Relaxed structures: ScGeTe4

In ScGeTe4 at 1.5 GPa, every Sc atom was replaced by Zr, In, Lu or Hf. Each began in the structure of ScGeTe4, and the atoms and the lattice relaxed at 1.5 GPa within its symmetry.

ScGeTe4 (Cmc21), at 1.5 GPa, relaxed in vdW-DF3-opt2 (Quantum ESPRESSO):
{"group": "Cmc2_1", "cell": {"a": 3.892, "b": 15.491, "c": 11.035}, "sites": [["Ge", "4a", 0, 0.2715, 0.7906], ["Sc", "4a", 0, 0.1537, 0.9998], ["Te", "4a", 0, 0.1094, 0.259], ["Te", "4a", 0, 0.2113, 0.5609], ["Te", "4a", 0, 0.4, 0.2989], ["Te", "4a", 0, 0.4895, 0.517]]}

ZrGeTe4 (Cmc21), at 1.5 GPa, relaxed in r2SCAN+rVV10 (VASP):
{"group": "Cmc2_1", "cell": {"a": 3.979, "b": 15.74, "c": 10.976}, "sites": [["Ge", "4a", 0, 0.2717, 0.797], ["Te", "4a", 0, 0.1178, 0.2613], ["Te", "4a", 0, 0.2197, 0.5636], ["Te", "4a", 0, 0.4013, 0.2994], ["Te", "4a", 0, 0.4874, 0.5174], ["Zr", "4a", 0, 0.1507, 0.9875]]}

ZrGeTe4 (Cmc21), at 1.5 GPa, relaxed in rev-vdW-DF2 (VASP):
{"group": "Cmc2_1", "cell": {"a": 3.966, "b": 15.589, "c": 10.947}, "sites": [["Ge", "4a", 0, 0.2719, 0.7989], ["Te", "4a", 0, 0.1146, 0.2614], ["Te", "4a", 0, 0.219, 0.5619], ["Te", "4a", 0, 0.4013, 0.2973], ["Te", "4a", 0, 0.4904, 0.5185], ["Zr", "4a", 0, 0.149, 0.9882]]}

InGeTe4 (Cmc21), at 1.5 GPa, relaxed in r2SCAN+rVV10 (VASP):
{"group": "Cmc2_1", "cell": {"a": 4.213, "b": 13.882, "c": 11.694}, "sites": [["Ge", "4a", 0, 0.1758, 0.7816], ["In", "4a", 0, 0.1707, 0.0253], ["Te", "4a", 0, 0.179, 0.5438], ["Te", "4a", 0, 0.1827, 0.2763], ["Te", "4a", 0, 0.4806, 0.2761], ["Te", "4a", 0, 0.4818, 0.523]]}

InGeTe4 (Cmc21), at 1.5 GPa, relaxed in rev-vdW-DF2 (VASP):
{"group": "Cmc2_1", "cell": {"a": 4.276, "b": 13.68, "c": 11.815}, "sites": [["Ge", "4a", 0, 0.1716, 0.7808], ["In", "4a", 0, 0.1689, 0.0263], ["Te", "4a", 0, 0.1782, 0.5435], ["Te", "4a", 0, 0.1836, 0.2762], ["Te", "4a", 0, 0.4863, 0.2757], ["Te", "4a", 0, 0.4867, 0.5238]]}

LuGeTe4 (Cmc21), at 1.5 GPa, relaxed in r2SCAN+rVV10 (VASP):
{"group": "Cmc2_1", "cell": {"a": 3.96, "b": 15.817, "c": 11.274}, "sites": [["Ge", "4a", 0, 0.2734, 0.7842], ["Lu", "4a", 0, 0.1583, 0.9997], ["Te", "4a", 0, 0.1132, 0.261], ["Te", "4a", 0, 0.2073, 0.5671], ["Te", "4a", 0, 0.403, 0.3014], ["Te", "4a", 0, 0.4884, 0.5128]]}

LuGeTe4 (Cmc21), at 1.5 GPa, relaxed in rev-vdW-DF2 (VASP):
{"group": "Cmc2_1", "cell": {"a": 3.941, "b": 15.719, "c": 11.207}, "sites": [["Ge", "4a", 0, 0.2741, 0.7877], ["Lu", "4a", 0, 0.1559, 0.9998], ["Te", "4a", 0, 0.1095, 0.2612], ["Te", "4a", 0, 0.2068, 0.5657], ["Te", "4a", 0, 0.4026, 0.2985], ["Te", "4a", 0, 0.4912, 0.5134]]}

HfGeTe4 (Cmc21), at 1.5 GPa, relaxed in r2SCAN+rVV10 (VASP) (doubtful: two programs disagree under rev-vdW-DF2):
{"group": "Cmc2_1", "cell": {"a": 3.967, "b": 15.694, "c": 10.927}, "sites": [["Ge", "4a", 0, 0.2717, 0.799], ["Hf", "4a", 0, 0.151, 0.9876], ["Te", "4a", 0, 0.1178, 0.2601], ["Te", "4a", 0, 0.2213, 0.5632], ["Te", "4a", 0, 0.4001, 0.2986], ["Te", "4a", 0, 0.4863, 0.5177]]}

HfGeTe4 (Cmc21), at 1.5 GPa, relaxed in rev-vdW-DF2 (VASP) (doubtful: two programs disagree under rev-vdW-DF2):
{"group": "Cmc2_1", "cell": {"a": 3.961, "b": 15.549, "c": 10.909}, "sites": [["Ge", "4a", 0, 0.2721, 0.8008], ["Hf", "4a", 0, 0.1491, 0.9883], ["Te", "4a", 0, 0.1146, 0.2603], ["Te", "4a", 0, 0.2205, 0.5618], ["Te", "4a", 0, 0.4001, 0.2965], ["Te", "4a", 0, 0.4895, 0.5185]]}

HfGeTe4 (Cmc21), at 1.5 GPa, relaxed in vdW-DF3-opt2 (Quantum ESPRESSO):
{"group": "Cmc2_1", "cell": {"a": 3.96, "b": 15.52, "c": 10.882}, "sites": [["Ge", "4a", 0, 0.2718, 0.8008], ["Hf", "4a", 0, 0.1487, 0.9885], ["Te", "4a", 0, 0.1148, 0.2608], ["Te", "4a", 0, 0.2205, 0.5612], ["Te", "4a", 0, 0.4002, 0.2958], ["Te", "4a", 0, 0.49, 0.5191]]}
